Relaxed structures: KNaNiF4

In KNaNiF4, every K atom was replaced by Rb, Ag, Cs or Tl. Each began in the structure of KNaNiF4, and the atoms and the lattice relaxed within its symmetry.

RbNaNiF4 (I4mm), held on the lattice of KNaNiF4, spin-polarized, relaxed in PBEsol (GPAW):
{"group": "I4mm", "cell": {"a": 3.961, "c": 12.344}, "sites": [["F", "2a", 0, 0, 0.166], ["F", "2a", 0, 0, 0.8466], ["F", "4b", 0, 0.5, 0.4882], ["Na", "2a", 0, 0, 0.3616], ["Ni", "2a", 0, 0, 0.0031], ["Rb", "2a", 0, 0, 0.6464]]}
